Relaxed structures from a DFT study of interstitial Cl in Al2O3 (R-3c)

They can include metastable forms and reference structures, such as a clean host or a free molecule. Learned potentials proposed many of the starting structures, and made any amorphous part.

A periodic cell (Al32ClO48, charge -1), relaxed in r2SCAN:
81
Lattice="-4.7595 -8.2436 0 -9.5189 0 0 -4.7595 -2.7479 -8.6638" pbc="T T T"
Al -14.29 -8.244 -8.41
Al -9.513 -8.231 -8.384
Al -11.884 -4.13 -8.419
Al -7.009 -4.101 -8.152
O -11.193 -10.614 -7.749
O -6.201 -5.757 -7.747
O -13.406 -9.58 -7.558
O -15.938 -8.411 -7.571
O -11.164 -8.258 -7.572
O -13.512 -6.756 -7.593
O -10.942 -5.467 -7.573
O -13.54 -4.247 -7.597
O -8.597 -9.623 -7.537
O -8.787 -6.754 -7.55
O -8.755 -4.206 -7.514
O -11.19 -2.661 -7.549
Al -4.852 -2.731 -6.806
Al -7.15 -6.948 -6.721
Al -11.879 -6.826 -6.726
Al -9.541 -2.711 -6.723
Al -14.331 -5.555 -6.414
Al -11.917 -9.547 -6.325
O -6.127 -3.98 -6.324
Al -16.698 -9.66 -6.22
Al -9.522 -5.498 -6.234
O -15.231 -6.991 -5.475
O -10.266 -9.777 -5.394
O -15.056 -9.739 -5.386
O -7.899 -8.174 -5.386
O -12.635 -8.116 -5.402
O -10.424 -6.884 -5.408
O -7.886 -5.661 -5.376
O -12.536 -5.611 -5.443
O -10.235 -4.004 -5.385
O -12.882 -2.797 -5.362
O -8.13 -2.63 -5.422
Al -7.229 -4.04 -4.809
Al -14.287 -8.258 -4.561
Al -9.542 -8.249 -4.56
Cl -5.188 -4.769 -4.454
Al -11.858 -4.118 -4.498
Al -11.889 -6.866 -4.092
Al -9.519 -2.713 -4.068
Al -7.173 -6.901 -4.012
Al -4.673 -2.666 -3.934
O -8.563 -4.111 -3.299
O -10.981 -8.258 -3.247
O -6.19 -8.267 -3.219
O -13.516 -6.978 -3.216
O -8.848 -6.983 -3.25
O -11.148 -5.389 -3.247
O -11.096 -2.805 -3.188
O -6.402 -2.843 -3.245
O -8.773 -1.247 -3.228
O -4 -1.206 -3.201
O -3.64 -3.949 -3.001
O -6.585 -5.667 -2.841
Al -9.507 -5.483 -2.419
Al -7.13 -1.374 -2.396
Al -4.733 -5.494 -2.325
Al -2.354 -1.344 -2.288
Al -14.25 -8.226 -1.904
Al -9.514 -8.214 -1.904
Al -7.132 -4.151 -1.948
Al -11.852 -4.067 -1.808
O -12.602 -8.36 -1.061
O -7.871 -8.287 -1.113
O -10.267 -6.76 -1.071
O -10.2 -4.246 -1.122
O -5.463 -4.2 -1.065
O -7.845 -2.642 -1.097
O -5.658 -1.361 -1.066
O -5.381 -6.747 -1.018
O -12.78 -5.477 -1.019
O -8.129 -5.447 -1.021
O -3.06 -2.562 -0.989
O -10.402 -1.336 -1.017
Al -7.131 -6.806 -0.353
Al -9.494 -2.768 -0.301
Al -11.893 -6.875 -0.21
Al -4.71 -2.715 -0.214

A periodic cell (Al32ClO48, charge +1), relaxed in r2SCAN:
81
Lattice="-4.7595 -8.2436 0 -9.5189 0 0 -4.7595 -2.7479 -8.6638" pbc="T T T"
Al -11.987 -4.301 -8.623
Al -14.278 -8.237 -8.402
Al -9.538 -8.232 -8.396
Al -7.157 -4.119 -8.419
O -10.665 -2.683 -8.049
O -11.165 -8.332 -7.553
O -13.567 -6.755 -7.56
O -8.807 -6.752 -7.554
O -10.998 -5.501 -7.614
O -6.259 -5.507 -7.583
O -13.68 -4.273 -7.643
O -6.45 -2.62 -7.575
O -13.312 -9.558 -7.545
O -8.614 -9.592 -7.541
O -15.95 -8.386 -7.53
O -8.762 -4.259 -7.525
Cl -11.701 -3.087 -6.798
Al -11.911 -6.851 -6.725
Al -7.16 -6.808 -6.723
Al -9.31 -2.717 -6.699
Al -4.844 -2.736 -6.744
Al -14.298 -5.494 -6.254
Al -11.87 -9.547 -6.233
Al -9.503 -5.498 -6.21
Al -16.689 -9.38 -6.095
O -14.996 -9.709 -5.394
O -10.254 -9.712 -5.392
O -12.637 -8.096 -5.387
O -7.929 -8.029 -5.351
O -15.216 -6.871 -5.406
O -10.465 -6.848 -5.398
O -12.633 -5.559 -5.405
O -7.852 -5.588 -5.39
O -5.499 -4.005 -5.414
O -8.023 -2.702 -5.383
O -10.137 -4.079 -5.241
O -12.885 -2.716 -5.241
Al -7.142 -4.117 -4.56
Al -14.279 -8.219 -4.542
Al -9.565 -8.216 -4.527
Al -11.877 -4.162 -4.431
Al -11.922 -6.859 -4.077
Al -7.159 -6.84 -4.048
Al -9.517 -2.758 -4.038
Al -4.798 -2.76 -4.03
O -6.437 -2.88 -3.262
O -11 -8.233 -3.246
O -6.241 -8.24 -3.24
O -13.561 -6.977 -3.221
O -8.811 -6.969 -3.222
O -11.204 -5.397 -3.196
O -6.411 -5.384 -3.227
O -8.59 -4.13 -3.21
O -3.857 -4.128 -3.192
O -11.175 -2.861 -3.204
O -8.806 -1.251 -3.236
O -4.048 -1.248 -3.237
Al -7.145 -1.386 -2.486
Al -9.531 -5.493 -2.389
Al -4.778 -5.503 -2.373
Al -2.406 -1.366 -2.387
Al -14.301 -8.249 -1.904
Al -9.542 -8.249 -1.908
Al -7.154 -4.153 -1.923
Al -11.93 -4.115 -1.866
O -5.716 -1.481 -1.192
O -12.632 -8.375 -1.053
O -5.499 -6.77 -1.058
O -10.261 -6.723 -1.11
O -8.073 -5.496 -1.06
O -5.511 -4.248 -1.063
O -7.954 -2.685 -1.133
O -3.133 -2.631 -1.06
O -10.482 -1.371 -1.085
O -7.909 -8.353 -1.049
O -12.847 -5.488 -1.049
O -10.285 -4.249 -1.048
Al -11.909 -6.834 -0.282
Al -7.15 -6.859 -0.228
Al -9.602 -2.767 -0.236
Al -4.77 -2.763 -0.231

A periodic cell (Al32ClO48, charge +3), relaxed in r2SCAN:
81
Lattice="-4.7595 -8.2436 0 -9.5189 0 0 -4.7595 -2.7479 -8.6638" pbc="T T T"
Al -9.565 -8.28 -8.424
Al -11.907 -4.156 -8.407
Al -7.186 -4.154 -8.424
O -8.714 -9.663 -7.659
O -11.118 -2.722 -7.655
O -13.485 -9.559 -7.569
O -11.236 -8.394 -7.562
O -15.778 -8.266 -7.623
O -13.584 -6.911 -7.553
O -8.848 -6.795 -7.588
O -10.993 -5.523 -7.576
O -6.222 -5.528 -7.574
O -13.587 -4.295 -7.575
O -8.799 -4.302 -7.574
O -6.492 -2.652 -7.587
Al -11.86 -6.867 -6.758
Al -7.215 -6.87 -6.85
Al -9.576 -2.862 -6.791
Al -4.811 -2.748 -6.824
Al -14.312 -8.271 -6.513
Al -9.549 -5.531 -6.266
Al -11.872 -9.694 -6.243
Al -14.311 -5.443 -6.243
Cl -16.817 -9.678 -5.497
O -10.27 -9.769 -5.399
O -14.765 -9.619 -5.379
O -12.758 -8.189 -5.427
O -7.993 -8.098 -5.442
O -15.134 -7.006 -5.433
O -10.505 -6.903 -5.405
O -7.867 -5.712 -5.426
O -12.671 -5.65 -5.418
O -10.285 -4.01 -5.416
O -5.537 -4.028 -5.411
O -12.965 -2.886 -5.442
O -8.088 -2.795 -5.441
Al -7.172 -4.165 -4.589
Al -9.671 -8.282 -4.504
Al -11.902 -4.206 -4.523
Al -14.271 -8.263 -4.175
Al -11.942 -6.877 -4.062
Al -9.496 -2.796 -4.063
Al -7.185 -6.86 -4.017
Al -4.871 -2.806 -4.022
O -11.063 -8.283 -3.257
O -8.849 -7.038 -3.282
O -11.213 -5.403 -3.275
O -6.407 -5.413 -3.274
O -8.608 -4.187 -3.303
O -11.198 -2.861 -3.304
O -4.082 -1.3 -3.266
O -6.291 -8.253 -3.218
O -13.544 -7 -3.157
O -3.866 -4.154 -3.241
O -6.489 -2.895 -3.238
O -8.831 -1.322 -3.131
Al -9.56 -5.538 -2.567
Al -4.781 -5.511 -2.361
Al -2.432 -1.411 -2.388
Al -7.168 -1.414 -2.346
Al -9.575 -8.282 -1.892
Al -11.95 -4.159 -1.905
Al -7.161 -4.147 -1.934
Al -14.281 -8.264 -1.704
O -10.323 -6.777 -1.157
O -8.08 -5.554 -1.165
O -10.249 -4.204 -1.185
O -7.934 -8.374 -1.061
O -5.548 -6.771 -1.082
O -5.526 -4.274 -1.083
O -3.132 -2.667 -1.086
O -5.703 -1.44 -1.114
O -12.636 -8.412 -1.023
O -12.826 -5.519 -1.037
O -7.902 -2.707 -1.044
O -10.502 -1.386 -1.046
Al -7.169 -6.892 -0.256
Al -4.793 -2.791 -0.262
Al -9.559 -2.746 -0.262
Al -11.937 -6.931 -0.067
Al -9.567 -5.508 -0.142

A periodic cell (Al32ClO48, charge +5), relaxed in r2SCAN:
81
Lattice="-4.7595 -8.2436 0 -9.5189 0 0 -4.7595 -2.7479 -8.6638" pbc="T T T"
Al -9.598 -8.193 -8.446
Al -11.924 -4.173 -8.402
Al -7.207 -4.147 -8.439
O -11.16 -2.673 -7.652
O -13.509 -9.556 -7.553
O -15.805 -8.25 -7.64
O -8.82 -6.813 -7.554
O -10.986 -5.531 -7.571
O -6.199 -5.479 -7.566
O -8.811 -4.299 -7.561
O -6.532 -2.646 -7.576
O -8.652 -9.699 -7.504
O -11.222 -8.397 -7.548
O -13.592 -6.916 -7.523
O -13.577 -4.265 -7.524
Al -7.167 -6.791 -6.848
Al -11.862 -6.87 -6.745
Al -9.567 -2.86 -6.746
Al -4.975 -2.872 -6.748
Al -14.342 -8.3 -6.486
Cl -16.977 -9.677 -6.217
Al -11.913 -9.676 -6.225
Al -9.551 -5.551 -6.244
Al -14.275 -5.481 -6.222
O -8.004 -8.378 -5.492
O -12.789 -2.638 -5.485
O -10.288 -9.818 -5.392
O -14.916 -9.641 -5.358
O -12.796 -8.206 -5.412
O -15.171 -7.013 -5.431
O -10.508 -6.938 -5.402
O -7.849 -5.758 -5.411
O -12.648 -5.641 -5.402
O -10.284 -4.025 -5.418
O -5.486 -4.03 -5.376
O -8.1 -2.793 -5.427
Al -7.185 -4.166 -4.572
Al -9.684 -8.318 -4.5
Al -11.843 -4.222 -4.491
Al -14.306 -8.293 -4.174
Al -11.953 -6.886 -4.059
Al -9.512 -2.781 -4.059
Al -7.142 -6.837 -3.977
Al -4.902 -2.786 -3.945
O -8.818 -7.065 -3.326
O -11.205 -5.422 -3.251
O -6.389 -5.392 -3.251
O -8.607 -4.184 -3.299
O -3.841 -4.124 -3.279
O -11.198 -2.865 -3.289
O -4.082 -1.308 -3.254
O -11.06 -8.287 -3.249
O -6.293 -8.236 -3.178
O -13.564 -7.001 -3.16
O -6.507 -2.889 -3.21
O -8.843 -1.32 -3.12
Al -9.533 -5.554 -2.585
Al -4.756 -5.495 -2.383
Al -2.427 -1.416 -2.39
Al -7.184 -1.403 -2.344
Al -9.543 -8.308 -1.91
Al -11.921 -4.132 -1.899
Al -7.163 -4.129 -1.914
Al -14.304 -8.268 -1.722
O -10.263 -6.775 -1.186
O -8.048 -5.556 -1.163
O -10.239 -4.203 -1.168
O -7.924 -8.372 -1.058
O -5.501 -4.254 -1.085
O -3.137 -2.665 -1.074
O -5.722 -1.409 -1.086
O -12.655 -8.391 -1.017
O -5.484 -6.775 -0.988
O -12.821 -5.523 -1.03
O -7.905 -2.687 -1.015
O -10.505 -1.381 -1.035
Al -11.846 -6.927 -0.312
Al -7.156 -6.896 -0.251
Al -9.572 -2.735 -0.26
Al -4.795 -2.753 -0.248
Al -9.518 -5.486 -0.136

A periodic cell (Al32ClO48, atomic moments summing to 0.9 μB), relaxed in r2SCAN:
81
Lattice="-4.7595 -8.2436 0 -9.5189 0 0 -4.7595 -2.7479 -8.6638" pbc="T T T"
Al -14.282 -8.273 -8.424
Al -9.499 -8.236 -8.385
Al -11.888 -4.132 -8.408
Al -7.099 -4.108 -8.353
O -6.169 -5.615 -7.652
O -6.408 -2.495 -7.725
O -13.375 -9.608 -7.564
O -15.929 -8.385 -7.578
O -11.144 -8.333 -7.567
O -13.458 -6.81 -7.641
O -10.938 -5.483 -7.577
O -13.554 -4.262 -7.564
O -11.185 -2.654 -7.552
O -8.588 -9.617 -7.544
O -8.771 -6.75 -7.549
O -8.755 -4.21 -7.523
Al -4.797 -2.72 -6.786
Al -11.815 -6.88 -6.732
Al -7.131 -6.91 -6.72
Al -9.541 -2.721 -6.715
Al -14.184 -5.703 -6.453
Al -11.907 -9.593 -6.266
Al -16.686 -9.629 -6.225
Al -9.502 -5.49 -6.233
O -6.19 -3.748 -6.091
O -15.195 -6.994 -5.49
O -12.5 -5.654 -5.467
O -15.066 -9.729 -5.382
O -10.242 -9.731 -5.376
O -12.619 -8.129 -5.398
O -7.879 -8.144 -5.385
O -10.4 -6.883 -5.408
O -7.867 -5.63 -5.359
O -10.242 -4.008 -5.391
O -12.867 -2.779 -5.371
O -8.176 -2.628 -5.377
Cl -5.133 -4.703 -4.682
Al -14.278 -8.26 -4.562
Al -9.518 -8.225 -4.554
Al -7.305 -4.023 -4.631
Al -11.863 -4.131 -4.533
Al -11.885 -6.876 -4.088
Al -9.561 -2.698 -4.063
Al -7.161 -6.878 -4.029
Al -4.693 -2.638 -3.953
O -8.615 -4.092 -3.251
O -6.414 -2.86 -3.254
O -10.978 -8.252 -3.234
O -6.202 -8.241 -3.225
O -13.535 -6.955 -3.234
O -8.825 -6.975 -3.233
O -11.168 -5.385 -3.241
O -11.152 -2.827 -3.208
O -8.79 -1.237 -3.221
O -3.999 -1.203 -3.198
O -6.534 -5.537 -2.966
O -3.733 -4.003 -3.016
Al -9.522 -5.489 -2.406
Al -7.139 -1.37 -2.39
Al -4.749 -5.497 -2.312
Al -2.357 -1.346 -2.344
Al -14.262 -8.221 -1.912
Al -9.517 -8.224 -1.898
Al -7.136 -4.148 -1.902
Al -11.875 -4.097 -1.842
O -12.619 -8.361 -1.056
O -7.867 -8.328 -1.084
O -10.263 -6.765 -1.069
O -10.227 -4.245 -1.095
O -7.854 -2.636 -1.087
O -10.416 -1.355 -1.065
O -5.666 -1.373 -1.07
O -5.432 -6.752 -1.037
O -12.796 -5.493 -1.024
O -8.105 -5.487 -1.048
O -5.48 -4.215 -1.037
O -3.072 -2.592 -1.007
Al -7.139 -6.833 -0.284
Al -9.511 -2.755 -0.312
Al -11.893 -6.879 -0.211
Al -4.732 -2.731 -0.209

A periodic cell (Al32ClO48, charge +2, atomic moments summing to 0.9 μB), relaxed in r2SCAN:
81
Lattice="-4.7595 -8.2436 0 -9.5189 0 0 -4.7595 -2.7479 -8.6638" pbc="T T T"
Al -9.566 -8.278 -8.431
Al -11.907 -4.157 -8.411
Al -7.192 -4.153 -8.415
O -8.748 -9.69 -7.714
O -11.127 -2.724 -7.666
O -13.485 -9.561 -7.575
O -11.231 -8.395 -7.565
O -15.788 -8.267 -7.624
O -13.587 -6.923 -7.551
O -8.849 -6.786 -7.595
O -10.998 -5.526 -7.574
O -6.229 -5.537 -7.576
O -13.591 -4.32 -7.591
O -8.815 -4.282 -7.578
O -6.484 -2.655 -7.584
Al -7.223 -6.87 -6.821
Al -9.603 -2.836 -6.766
Al -4.785 -2.77 -6.814
Al -11.863 -6.875 -6.749
Al -14.335 -8.301 -6.501
Al -9.538 -5.517 -6.264
Al -11.856 -9.697 -6.238
Al -14.306 -5.455 -6.238
Cl -17.01 -9.67 -5.487
O -12.938 -3.044 -5.457
O -10.231 -9.772 -5.406
O -14.744 -9.63 -5.365
O -12.733 -8.192 -5.434
O -7.944 -7.924 -5.413
O -15.107 -6.995 -5.429
O -10.493 -6.898 -5.408
O -12.664 -5.678 -5.416
O -7.866 -5.628 -5.431
O -10.272 -4.016 -5.411
O -5.551 -4.043 -5.415
O -8.066 -2.788 -5.44
Al -7.175 -4.145 -4.589
Al -9.616 -8.261 -4.521
Al -11.891 -4.217 -4.537
Al -14.28 -8.285 -4.183
Al -11.937 -6.893 -4.071
Al -9.508 -2.771 -4.084
Al -7.186 -6.854 -4.037
Al -4.841 -2.823 -4.043
O -11.049 -8.283 -3.265
O -8.844 -7.021 -3.259
O -11.21 -5.411 -3.28
O -6.412 -5.411 -3.271
O -8.613 -4.163 -3.293
O -11.2 -2.869 -3.29
O -6.286 -8.248 -3.205
O -13.543 -7.011 -3.163
O -3.868 -4.17 -3.224
O -6.472 -2.896 -3.243
O -4.096 -1.298 -3.235
O -8.825 -1.323 -3.12
Al -9.559 -5.524 -2.562
Al -4.784 -5.521 -2.364
Al -7.158 -1.414 -2.356
Al -2.432 -1.409 -2.395
Al -9.576 -8.28 -1.897
Al -11.956 -4.155 -1.912
Al -7.161 -4.147 -1.94
Al -14.284 -8.264 -1.711
O -10.325 -6.775 -1.153
O -8.083 -5.547 -1.157
O -10.254 -4.208 -1.182
O -7.934 -8.372 -1.056
O -5.56 -6.766 -1.098
O -5.529 -4.273 -1.079
O -3.134 -2.664 -1.081
O -5.708 -1.442 -1.113
O -12.634 -8.417 -1.034
O -12.827 -5.518 -1.04
O -7.9 -2.712 -1.047
O -10.503 -1.387 -1.043
Al -7.171 -6.893 -0.253
Al -9.562 -2.751 -0.261
Al -4.793 -2.785 -0.257
Al -11.942 -6.934 -0.059
Al -9.57 -5.509 -0.129

A periodic cell (Al32ClO48, charge +4, atomic moments summing to 0.9 μB), relaxed in r2SCAN:
81
Lattice="-4.7595 -8.2436 0 -9.5189 0 0 -4.7595 -2.7479 -8.6638" pbc="T T T"
Al -9.602 -8.234 -8.447
Al -11.929 -4.179 -8.403
Al -7.2 -4.157 -8.427
O -8.786 -9.724 -7.746
O -13.505 -9.56 -7.563
O -11.242 -8.393 -7.563
O -15.819 -8.282 -7.587
O -8.84 -6.815 -7.564
O -10.993 -5.523 -7.566
O -6.218 -5.514 -7.556
O -8.81 -4.3 -7.562
O -11.171 -2.679 -7.583
O -6.525 -2.65 -7.586
O -13.6 -6.919 -7.536
O -13.583 -4.287 -7.55
Al -7.207 -6.831 -6.817
Al -4.902 -2.808 -6.804
Al -11.862 -6.869 -6.744
Al -9.537 -2.857 -6.734
Al -14.309 -8.286 -6.481
Al -11.878 -9.68 -6.23
Al -14.296 -5.457 -6.222
Al -9.551 -5.538 -6.248
Cl -16.894 -9.716 -6.059
O -12.883 -2.765 -5.456
O -10.26 -9.779 -5.412
O -12.743 -8.179 -5.423
O -7.965 -8.234 -5.404
O -15.141 -7.007 -5.422
O -10.495 -6.912 -5.4
O -7.861 -5.734 -5.411
O -12.656 -5.635 -5.413
O -10.275 -4.01 -5.411
O -5.502 -4.012 -5.397
O -8.059 -2.805 -5.434
O -14.744 -9.633 -5.34
Al -7.167 -4.172 -4.575
Al -9.652 -8.295 -4.509
Al -11.871 -4.194 -4.512
Al -14.27 -8.282 -4.166
Al -11.931 -6.877 -4.06
Al -9.498 -2.774 -4.055
Al -7.157 -6.876 -4.003
Al -4.88 -2.778 -3.991
O -11.051 -8.287 -3.252
O -8.832 -7.048 -3.292
O -11.203 -5.402 -3.263
O -6.398 -5.407 -3.273
O -8.606 -4.177 -3.294
O -3.854 -4.13 -3.271
O -11.199 -2.85 -3.298
O -4.079 -1.304 -3.252
O -6.274 -8.253 -3.186
O -13.538 -6.998 -3.16
O -6.487 -2.888 -3.217
O -8.826 -1.321 -3.106
Al -9.542 -5.539 -2.574
Al -4.772 -5.5 -2.386
Al -2.43 -1.409 -2.386
Al -7.169 -1.409 -2.342
Al -9.563 -8.291 -1.905
Al -11.938 -4.137 -1.911
Al -7.167 -4.141 -1.926
Al -14.3 -8.274 -1.714
O -10.32 -6.785 -1.151
O -8.08 -5.559 -1.166
O -10.257 -4.215 -1.158
O -7.936 -8.375 -1.059
O -5.539 -6.766 -1.071
O -12.831 -5.507 -1.053
O -5.521 -4.258 -1.086
O -3.139 -2.666 -1.075
O -5.718 -1.408 -1.069
O -12.641 -8.413 -1.022
O -7.906 -2.706 -1.023
O -10.505 -1.389 -1.028
Al -7.172 -6.898 -0.258
Al -9.57 -2.751 -0.252
Al -11.942 -6.918 -0.221
Al -4.796 -2.774 -0.249
Al -9.551 -5.514 -0.128

A periodic cell (Al32ClO48, charge +3), relaxed in r2SCAN:
81
Lattice="-4.7595 -8.2436 0 -9.5189 0 0 -4.7595 -2.7479 -8.6638" pbc="T T T"
Al -14.265 -8.216 -8.433
Al -9.513 -8.246 -8.436
Al -7.153 -4.104 -8.434
O -13.345 -9.599 -7.612
O -11.168 -8.351 -7.611
O -15.918 -8.336 -7.57
O -8.79 -6.755 -7.573
O -6.223 -5.478 -7.573
O -6.415 -2.616 -7.612
O -8.627 -9.587 -7.504
O -13.548 -6.785 -7.497
O -10.947 -5.505 -7.535
O -13.576 -4.234 -7.539
O -8.756 -4.201 -7.505
O -11.162 -2.589 -7.537
Al -11.894 -4.108 -6.952
Al -11.865 -6.906 -6.765
Al -7.139 -6.857 -6.751
Al -9.49 -2.682 -6.766
Al -4.814 -2.741 -6.765
Al -11.896 -9.604 -6.453
Al -16.65 -9.547 -6.241
Al -14.326 -5.507 -6.244
Al -9.469 -5.517 -6.241
O -12.577 -5.498 -5.498
O -10.356 -4.007 -5.501
O -12.754 -2.826 -5.5
O -14.999 -9.726 -5.417
O -7.857 -8.105 -5.418
O -15.218 -6.854 -5.419
O -10.451 -6.857 -5.419
O -7.856 -5.608 -5.418
O -5.481 -3.989 -5.419
O -10.355 -9.709 -5.338
O -12.579 -8.226 -5.331
O -7.998 -2.642 -5.336
Al -14.332 -8.205 -4.595
Al -9.47 -8.197 -4.598
Al -7.13 -4.163 -4.597
Al -11.896 -4.11 -4.386
Al -7.137 -6.855 -4.087
Al -11.864 -6.807 -4.071
Al -4.732 -2.786 -4.072
Al -9.576 -2.733 -4.068
Al -7.136 -1.357 -3.885
O -10.946 -8.207 -3.297
O -6.226 -8.235 -3.264
O -8.788 -6.957 -3.265
O -13.549 -6.929 -3.333
O -6.402 -5.373 -3.266
O -8.626 -4.128 -3.331
O -6.403 -2.877 -3.299
O -3.995 -1.265 -3.335
O -8.819 -1.238 -3.299
O -11.17 -5.36 -3.223
O -3.826 -4.112 -3.225
O -11.177 -2.853 -3.225
Al -9.513 -5.468 -2.4
Al -4.749 -5.492 -2.402
Al -2.392 -1.365 -2.402
Al -14.335 -8.225 -1.996
Al -9.482 -8.179 -1.992
Al -7.111 -4.159 -1.992
Al -11.897 -4.108 -1.82
O -7.852 -8.346 -1.122
O -12.778 -8.077 -1.086
O -10.254 -6.759 -1.085
O -5.492 -6.734 -1.124
O -12.827 -5.473 -1.051
O -8.067 -5.493 -1.123
O -5.492 -4.208 -1.086
O -8.017 -2.897 -1.077
O -3.095 -2.619 -1.05
O -10.423 -1.36 -1.087
Cl -7.134 -1.357 -1.073
O -5.374 -1.366 -1.096
O -10.251 -4.234 -1.05
Al -7.137 -6.857 -0.351
Al -11.87 -6.801 -0.178
Al -4.725 -2.784 -0.179
Al -9.577 -2.736 -0.184

A periodic cell (Al32ClO48, charge +2, atomic moments summing to 0.9 μB), relaxed in r2SCAN:
81
Lattice="-4.7595 -8.2436 0 -9.5189 0 0 -4.7595 -2.7479 -8.6638" pbc="T T T"
Al -14.311 -8.38 -8.461
Al -11.84 -4.078 -8.485
Al -7.204 -4.063 -8.453
Al -9.52 -8.242 -8.321
O -6.472 -5.575 -7.826
O -13.501 -3.833 -7.749
O -13.345 -9.692 -7.606
O -15.935 -8.367 -7.593
O -8.813 -6.75 -7.566
O -11.035 -5.511 -7.573
O -8.828 -4.247 -7.607
O -6.422 -2.654 -7.564
O -11.16 -2.623 -7.608
O -8.593 -9.582 -7.548
O -11.155 -8.394 -7.544
O -13.495 -7.236 -7.363
Cl -13.837 -5.547 -7.401
Al -9.531 -2.768 -6.765
Al -7.115 -6.873 -6.744
Al -4.793 -2.687 -6.683
Al -11.822 -6.944 -6.642
Al -16.665 -9.624 -6.272
Al -11.916 -9.638 -6.253
Al -9.495 -5.503 -6.267
O -15.014 -9.761 -5.435
O -10.253 -9.732 -5.402
O -7.862 -8.141 -5.419
O -15.201 -6.895 -5.37
O -10.404 -6.874 -5.401
O -7.848 -5.608 -5.415
O -10.223 -4.024 -5.424
O -5.498 -3.997 -5.369
O -12.811 -2.753 -5.382
O -8.078 -2.75 -5.421
O -12.567 -8.19 -5.302
O -12.553 -5.639 -5.289
Al -14.269 -5.502 -4.719
Al -14.279 -8.32 -4.617
Al -9.501 -8.252 -4.58
Al -11.825 -4.1 -4.587
Al -7.186 -4.093 -4.603
Al -7.171 -6.924 -4.111
Al -9.511 -2.757 -4.131
Al -4.778 -2.702 -4.081
Al -11.829 -6.894 -4.042
O -6.217 -8.25 -3.267
O -8.778 -6.992 -3.257
O -13.596 -6.863 -3.32
O -6.284 -5.413 -3.347
O -3.929 -4.223 -3.334
O -8.578 -4.133 -3.253
O -8.813 -1.261 -3.254
O -4.036 -1.258 -3.262
O -10.939 -8.25 -3.242
O -11.158 -5.386 -3.224
O -11.159 -2.883 -3.24
O -6.419 -2.863 -3.247
Al -9.495 -5.532 -2.432
Al -7.135 -1.351 -2.45
Al -2.412 -1.366 -2.446
Al -4.776 -5.496 -2.198
Al -14.299 -8.211 -1.965
Al -9.526 -8.257 -1.924
Al -11.908 -4.161 -1.939
Al -7.136 -4.103 -1.937
O -12.615 -8.294 -1.195
O -3.167 -2.662 -1.182
O -7.887 -2.607 -1.154
O -10.505 -1.31 -1.162
O -7.884 -8.354 -1.097
O -10.255 -6.782 -1.096
O -5.486 -6.768 -1.06
O -12.833 -5.478 -1.063
O -8.033 -5.51 -1.125
O -10.239 -4.309 -1.128
O -5.521 -4.244 -1.06
O -5.69 -1.391 -1.095
Al -9.622 -2.732 -0.77
Al -11.923 -6.87 -0.24
Al -7.139 -6.875 -0.231
Al -4.767 -2.761 -0.241

A periodic cell (Al32ClO48, charge +1), relaxed in r2SCAN:
81
Lattice="-4.7595 -8.2436 0 -9.5189 0 0 -4.7595 -2.7479 -8.6638" pbc="T T T"
Al -14.312 -8.261 -8.463
Al -11.882 -4.12 -8.461
Al -7.123 -4.154 -8.431
O -8.601 -9.652 -7.567
O -13.411 -9.632 -7.58
O -15.959 -8.353 -7.619
O -13.579 -6.78 -7.6
O -8.776 -6.74 -7.555
O -10.987 -5.518 -7.579
O -6.201 -5.508 -7.594
O -13.539 -4.27 -7.626
O -8.789 -4.248 -7.59
O -11.175 -2.644 -7.61
O -6.498 -2.711 -7.455
O -11.283 -8.407 -7.396
Al -9.535 -8.253 -6.943
Al -7.097 -6.855 -6.77
Al -9.544 -2.766 -6.767
Al -4.765 -2.831 -6.808
Al -11.979 -6.851 -6.75
Al -16.625 -9.676 -6.321
Al -14.287 -5.509 -6.294
Al -9.492 -5.457 -6.266
Al -11.974 -9.646 -6.197
O -7.993 -8.174 -5.552
O -10.192 -9.628 -5.499
O -10.341 -6.975 -5.523
O -10.24 -4.007 -5.46
O -12.809 -2.759 -5.468
O -15.02 -9.738 -5.441
O -12.654 -8.14 -5.37
O -15.224 -6.892 -5.438
O -12.628 -5.64 -5.438
O -7.847 -5.612 -5.417
O -5.46 -4.009 -5.448
O -8.103 -2.763 -5.413
Al -14.31 -8.273 -4.593
Al -11.862 -4.123 -4.633
Al -7.116 -4.1 -4.614
Al -9.483 -8.24 -4.399
Al -4.726 -2.727 -4.156
Al -11.901 -6.906 -4.101
Al -7.096 -6.816 -4.083
Al -9.503 -2.767 -4.107
O -11.068 -5.411 -3.42
O -3.746 -4.051 -3.376
O -6.414 -2.782 -3.395
O -6.246 -8.26 -3.296
O -13.572 -7.04 -3.29
O -8.735 -6.991 -3.251
O -6.331 -5.339 -3.316
O -8.568 -4.145 -3.276
O -11.135 -2.859 -3.279
O -8.785 -1.287 -3.272
O -4.024 -1.273 -3.252
O -10.953 -8.228 -3.249
Al -4.527 -5.442 -2.7
Al -9.512 -5.516 -2.431
Al -7.112 -1.385 -2.425
Al -2.378 -1.387 -2.41
Al -14.245 -8.379 -1.966
Al -11.814 -4.067 -1.965
Al -7.171 -4.111 -1.99
Al -9.525 -8.247 -1.848
O -12.58 -5.534 -1.413
O -5.501 -3.844 -1.318
O -12.613 -8.372 -1.12
O -7.9 -8.408 -1.061
O -10.236 -6.761 -1.1
O -8.07 -5.523 -1.091
O -10.203 -4.243 -1.127
O -3.085 -2.651 -1.086
O -7.868 -2.638 -1.128
O -10.449 -1.47 -1.125
O -5.683 -1.346 -1.074
Cl -5.406 -5.618 -0.851
O -5.575 -7.338 -0.819
Al -11.967 -6.807 -0.333
Al -9.496 -2.778 -0.279
Al -7.243 -6.952 -0.16
Al -4.724 -2.717 -0.224
